Relaxed structures: CaLa5S8

In CaLa5S8, one La atom in 10 (site 1 of 2) was replaced by Sr, Zr or Gd. All runs used one cell of 28 atoms, in which the atoms and the lattice relaxed.

CaLa5S8 (I-4), relaxed in PBEsol (our DFT code):
{"group": "I-4", "cell": {"a": 8.579, "c": 8.612}, "sites": [["Ca", "2a", 0, 0, 0], ["La", "2d", 0, 0.5, 0.75], ["La", "8g", 0.1269, 0.7508, 0.3711], ["S", "8g", 0.0727, 0.6769, 0.0458], ["S", "8g", 0.0782, 0.8256, 0.6973]]}

CaLa5S8 (I-4), relaxed in vdW-DF-cx (SIESTA):
{"group": "I-4", "cell": {"a": 8.646, "c": 8.675}, "sites": [["Ca", "2a", 0, 0, 0], ["La", "2d", 0, 0.5, 0.75], ["La", "8g", 0.1265, 0.7505, 0.3716], ["S", "8g", 0.0728, 0.6776, 0.046], ["S", "8g", 0.0775, 0.8257, 0.6978]]}

Sr substituting for La (site 1 of 2) in CaLa5S8 (I-4), 1 in 10, relaxed in PBEsol (our DFT code):
{"group": "P-4", "cell": {"a": 8.597, "c": 8.619}, "sites": [["Ca", "2g", 0, 0.5, 0.25], ["La", "1d", 0.5, 0.5, 0.5], ["La", "4h", 0.1272, 0.2495, 0.6248], ["La", "4h", 0.2489, 0.6288, 0.8788], ["S", "4h", 0.074, 0.1799, 0.3015], ["S", "4h", 0.0788, 0.3291, 0.9484], ["S", "4h", 0.1751, 0.5762, 0.5539], ["S", "4h", 0.3239, 0.5733, 0.2039], ["Sr", "1a", 0, 0, 0]]}

Sr substituting for La (site 1 of 2) in CaLa5S8 (I-4), 1 in 10, relaxed in r2SCAN (our DFT code):
{"group": "P-4", "cell": {"a": 8.742, "c": 8.765}, "sites": [["Ca", "2g", 0, 0.5, 0.2496], ["La", "1d", 0.5, 0.5, 0.5], ["La", "4h", 0.1288, 0.2499, 0.624], ["La", "4h", 0.2485, 0.6298, 0.8793], ["S", "4h", 0.0709, 0.183, 0.3039], ["S", "4h", 0.0771, 0.3265, 0.9448], ["S", "4h", 0.1776, 0.574, 0.5578], ["S", "4h", 0.3207, 0.5702, 0.2014], ["Sr", "1a", 0, 0, 0]]}

Sr substituting for La (site 1 of 2) in CaLa5S8 (I-4), 1 in 10, relaxed in HSE06 (our DFT code):
{"group": "P-4", "cell": {"a": 8.707, "c": 8.729}, "sites": [["Ca", "2g", 0, 0.5, 0.2492], ["La", "1d", 0.5, 0.5, 0.5], ["La", "4h", 0.1293, 0.2501, 0.6231], ["La", "4h", 0.2484, 0.6297, 0.8793], ["S", "4h", 0.0712, 0.1825, 0.3033], ["S", "4h", 0.0779, 0.3271, 0.9446], ["S", "4h", 0.177, 0.5748, 0.5576], ["S", "4h", 0.3218, 0.5707, 0.2019], ["Sr", "1a", 0, 0, 0]]}

Zr substituting for La (site 1 of 2) in CaLa5S8 (I-4), 1 in 10, relaxed in PBEsol (our DFT code):
28
Lattice="-8.5236 -0.0196 0 -0.0196 -8.4467 0 0 0 8.6808" pbc="T T T"
S -0.68 -5.71 0.41
S -7.894 -2.746 0.41
La -6.389 -5.37 1.124
La -2.184 -3.086 1.124
S -3.692 -5.939 1.808
S -4.882 -2.517 1.808
S -6.927 -7.846 2.559
S -1.647 -0.61 2.559
Zr -4.297 -8.451 2.688
La -1.089 -6.389 3.195
La -7.485 -2.066 3.195
S -7.016 -4.83 3.923
S -1.557 -3.625 3.923
Ca -4.287 -4.228 4.424
S -3.639 -6.997 4.801
S -4.935 -1.459 4.801
La -6.41 -7.376 5.381
La -2.164 -1.08 5.381
S -0.692 -6.944 6.027
S -7.881 -1.512 6.027
La -0.025 -4.218 6.544
S -5.781 -4.846 6.978
S -2.793 -3.61 6.978
La -3.276 -6.401 7.627
La -5.298 -2.055 7.627
S -5.866 -7.801 8.198
S -2.708 -0.654 8.198
Ca -0.035 -8.441 8.565

Zr substituting for La (site 1 of 2) in CaLa5S8 (I-4), 1 in 10, relaxed in r2SCAN (our DFT code):
28
Lattice="-8.6931 -0.0494 0 -0.0492 -8.5983 0 0 0 8.8406" pbc="T T T"
S -0.705 -5.841 0.439
S -8.068 -2.796 0.439
La -6.554 -5.56 1.147
La -2.219 -3.077 1.147
S -3.827 -6.106 1.832
S -4.946 -2.53 1.832
S -7.086 -8.037 2.624
S -1.687 -0.6 2.624
Zr -4.411 -8.618 2.823
La -1.158 -6.505 3.252
La -7.615 -2.132 3.252
S -7.132 -4.919 3.963
S -1.641 -3.718 3.963
Ca -4.387 -4.318 4.511
S -3.751 -7.107 4.943
S -5.023 -1.53 4.943
La -6.548 -7.53 5.45
La -2.226 -1.107 5.45
S -0.692 -7.034 6.095
S -8.082 -1.603 6.095
La -0.04 -4.294 6.674
S -5.935 -4.92 7.154
S -2.838 -3.717 7.154
La -3.369 -6.529 7.786
La -5.405 -2.108 7.786
S -6.047 -7.982 8.283
S -2.727 -0.655 8.283
Ca -0.065 -8.593 8.663

Zr substituting for La (site 1 of 2) in CaLa5S8 (I-4), 1 in 10, relaxed in HSE06 (our DFT code):
28
Lattice="-8.6594 -0.0606 0 -0.0602 -8.5678 0 0 0 8.8028" pbc="T T T"
S -0.717 -5.811 0.434
S -8.034 -2.807 0.434
La -6.536 -5.555 1.145
La -2.214 -3.063 1.145
S -3.814 -6.092 1.833
S -4.937 -2.526 1.833
S -7.077 -8.016 2.605
S -1.673 -0.601 2.605
Zr -4.405 -8.593 2.82
La -1.158 -6.489 3.238
La -7.592 -2.129 3.238
S -7.115 -4.912 3.949
S -1.636 -3.706 3.949
Ca -4.375 -4.309 4.49
S -3.736 -7.092 4.932
S -5.015 -1.525 4.932
La -6.518 -7.515 5.413
La -2.232 -1.103 5.413
S -0.695 -7.008 6.064
S -8.056 -1.61 6.064
La -0.046 -4.279 6.644
S -5.917 -4.911 7.13
S -2.834 -3.707 7.13
La -3.368 -6.513 7.756
La -5.383 -2.105 7.756
S -6.029 -7.954 8.246
S -2.721 -0.664 8.246
Ca -0.076 -8.562 8.616

Zr substituting for La (site 1 of 2) in CaLa5S8 (I-4), 1 in 10, relaxed in vdW-DF-cx (SIESTA):
28
Lattice="-8.594 -0.0178 0 -0.0179 -8.5102 0 0 0 8.7326" pbc="T T T"
S -0.682 -5.757 0.415
S -7.961 -2.76 0.415
La -6.441 -5.391 1.128
La -2.202 -3.127 1.128
S -3.722 -5.97 1.821
S -4.92 -2.547 1.821
S -6.985 -7.906 2.565
S -1.658 -0.612 2.565
Zr -4.33 -8.514 2.69
La -1.085 -6.438 3.221
La -7.557 -2.08 3.221
S -7.07 -4.862 3.947
S -1.572 -3.656 3.947
Ca -4.321 -4.259 4.437
S -3.665 -7.041 4.828
S -4.977 -1.477 4.828
La -6.457 -7.431 5.413
La -2.186 -1.086 5.413
S -0.689 -6.999 6.07
S -7.953 -1.518 6.07
La -0.024 -4.25 6.581
S -5.826 -4.876 7.014
S -2.817 -3.641 7.014
La -3.3 -6.451 7.674
La -5.343 -2.066 7.674
S -5.913 -7.86 8.256
S -2.73 -0.657 8.256
Ca -0.033 -8.505 8.626

Gd substituting for La (site 1 of 2) in CaLa5S8 (I-4), 1 in 10, spin-polarized, relaxed in PBEsol (our DFT code):
{"group": "P-4", "cell": {"a": 8.548, "c": 8.595}, "sites": [["Ca", "2g", 0, 0.5, 0.2505], ["Gd", "1a", 0, 0, 0], ["La", "1d", 0.5, 0.5, 0.5], ["La", "4h", 0.1257, 0.2493, 0.622], ["La", "4h", 0.2484, 0.6273, 0.8788], ["S", "4h", 0.0727, 0.1757, 0.2933], ["S", "4h", 0.0759, 0.3194, 0.949], ["S", "4h", 0.1743, 0.5782, 0.5526], ["S", "4h", 0.3229, 0.5734, 0.2036]]}

Gd substituting for La (site 1 of 2) in CaLa5S8 (I-4), 1 in 10, spin-polarized, relaxed in r2SCAN (our DFT code):
{"group": "P-4", "cell": {"a": 8.7, "c": 8.724}, "sites": [["Ca", "2g", 0, 0.5, 0.2516], ["Gd", "1a", 0, 0, 0], ["La", "1d", 0.5, 0.5, 0.5], ["La", "4h", 0.1281, 0.2503, 0.6219], ["La", "4h", 0.2478, 0.633, 0.8812], ["S", "4h", 0.0691, 0.1782, 0.2963], ["S", "4h", 0.0728, 0.3174, 0.9455], ["S", "4h", 0.1763, 0.5764, 0.5569], ["S", "4h", 0.3197, 0.5705, 0.2021]]}

Gd substituting for La (site 1 of 2) in CaLa5S8 (I-4), 1 in 10, spin-polarized, relaxed in HSE06 (our DFT code) (doubtful: the cells may be in different spin or electronic states, so their differences needn't come from the stated change):
{"group": "P-4", "cell": {"a": 8.701, "c": 8.645}, "sites": [["Ca", "2g", 0, 0.5, 0.2508], ["Gd", "1a", 0, 0, 0], ["La", "1d", 0.5, 0.5, 0.5], ["La", "4h", 0.1339, 0.2526, 0.62], ["La", "4h", 0.2467, 0.6394, 0.882], ["S", "4h", 0.068, 0.1776, 0.2965], ["S", "4h", 0.0723, 0.3202, 0.9443], ["S", "4h", 0.1741, 0.5767, 0.5582], ["S", "4h", 0.3204, 0.5702, 0.2016]]}
